Relaxed structures: Y3FeAl3Sn2

Films of Y3FeAl3Sn2 with (10-10) faces were cut to different thicknesses. Each has the bulk's composition, and bare surfaces. Indices refer to the conventional cell of the ordered crystal (P-62m). The in-plane lattice was held at the bulk's, and all atoms relaxed.

Y3FeAl3Sn2 (P-62m), relaxed in PBEsol:
{"group": "P-62m", "cell": {"a": 7.146, "c": 4.253}, "sites": [["Al", "3g", 0, 0.7842, 0.5], ["Fe", "1a", 0, 0, 0], ["Sn", "2d", "1/3", "2/3", 0.5], ["Y", "3f", 0, 0.3859, 0]]}

The (10-10) surface of Y3FeAl3Sn2 (P-62m), 6.2 Å film, relaxed in r2SCAN:
9
Lattice="7.2285 0 0 0 4.2852 0 0 0 17.777" pbc="T T F"
Y 4.945 0 6.554
Sn 0.006 2.143 6.574
Al 2.824 2.143 7.612
Y 0.756 0 8.889
Fe 3.692 0 8.889
Al 5.3 2.143 8.889
Al 2.824 2.143 10.165
Y 4.945 0 11.223
Sn 0.006 2.143 11.203

The (10-10) surface of Y3FeAl3Sn2 (P-62m), 6.2 Å film, relaxed in PBEsol:
9
Lattice="7.1463 0 0 0 4.2529 0 0 0 17.777" pbc="T T F"
Y 4.868 0 6.574
Sn 0.009 2.126 6.584
Al 2.786 2.126 7.613
Y 0.738 0 8.889
Fe 3.68 0 8.889
Al 5.269 2.126 8.889
Al 2.786 2.126 10.164
Y 4.868 0 11.203
Sn 0.009 2.126 11.193

The (10-10) surface of Y3FeAl3Sn2 (P-62m), 12.4 Å film, relaxed in r2SCAN:
18
Lattice="7.2285 0 0 0 4.2852 0 0 0 23.9663" pbc="T T F"
Y 4.994 0 6.579
Sn 7.208 2.143 6.642
Al 2.78 2.143 7.684
Y 0.794 0 8.793
Fe 3.633 0 8.854
Al 5.22 2.143 8.855
Al 2.86 2.143 10.256
Sn 0.016 2.143 10.95
Y 5.024 0 11.275
Y 1.409 0 12.692
Sn 3.63 2.143 13.017
Al 6.475 2.143 13.71
Fe 0.019 0 15.112
Al 1.606 2.143 15.112
Y 4.408 0 15.173
Al 6.394 2.143 16.282
Sn 3.593 2.143 17.324
Y 1.379 0 17.387

The (10-10) surface of Y3FeAl3Sn2 (P-62m), 12.4 Å film, relaxed in PBEsol:
18
Lattice="7.1463 0 0 0 4.2529 0 0 0 23.9663" pbc="T T F"
Y 4.877 0 6.623
Sn 7.127 2.126 6.662
Al 2.745 2.126 7.691
Y 0.776 0 8.826
Fe 3.613 0 8.914
Al 5.179 2.126 8.884
Al 2.831 2.126 10.273
Sn 0.025 2.126 10.953
Y 4.985 0 11.301
Y 1.412 0 12.665
Sn 3.599 2.126 13.013
Al 6.404 2.126 13.693
Fe 0.04 0 15.052
Y 4.349 0 15.14
Al 1.606 2.126 15.082
Al 6.318 2.126 16.275
Y 1.304 0 17.343
Sn 3.554 2.126 17.304

The (10-10) surface of Y3FeAl3Sn2 (P-62m), 18.6 Å film, relaxed in r2SCAN:
27
Lattice="7.2285 0 0 0 4.2852 0 0 0 30.1556" pbc="T T F"
Y 4.978 0 6.537
Sn 7.208 2.143 6.581
Al 2.779 2.143 7.646
Y 0.788 0 8.762
Fe 3.628 0 8.821
Al 5.226 2.143 8.823
Al 2.854 2.143 10.218
Sn 0.01 2.143 10.916
Y 5.025 0 11.242
Y 1.393 0 12.672
Sn 3.624 2.143 12.998
Al 6.466 2.143 13.736
Fe 0.014 0 15.078
Y 4.469 0 15.078
Al 1.534 2.143 15.078
Al 6.466 2.143 16.42
Sn 3.624 2.143 17.158
Y 1.393 0 17.483
Y 5.025 0 18.914
Sn 0.01 2.143 19.24
Al 2.854 2.143 19.938
Fe 3.628 0 21.335
Al 5.226 2.143 21.333
Y 0.788 0 21.393
Al 2.779 2.143 22.51
Y 4.978 0 23.619
Sn 7.208 2.143 23.575

The (10-10) surface of Y3FeAl3Sn2 (P-62m), 18.6 Å film, relaxed in PBEsol:
27
Lattice="7.1463 0 0 0 4.2529 0 0 0 30.1556" pbc="T T F"
Y 4.867 0 6.615
Sn 7.121 2.126 6.641
Al 2.738 2.126 7.69
Y 0.765 0 8.829
Fe 3.601 0 8.907
Al 5.18 2.126 8.884
Al 2.82 2.126 10.269
Sn 0.018 2.126 10.955
Y 4.979 0 11.298
Y 1.394 0 12.682
Sn 3.588 2.126 13.022
Al 6.394 2.126 13.736
Fe 0.02 0 15.078
Y 4.41 0 15.078
Al 1.542 2.126 15.078
Al 6.394 2.126 16.42
Sn 3.588 2.126 17.134
Y 1.394 0 17.473
Y 4.979 0 18.858
Sn 0.018 2.126 19.201
Al 2.82 2.126 19.886
Fe 3.601 0 21.248
Y 0.765 0 21.327
Al 5.18 2.126 21.271
Al 2.738 2.126 22.466
Y 4.867 0 23.54
Sn 7.121 2.126 23.515
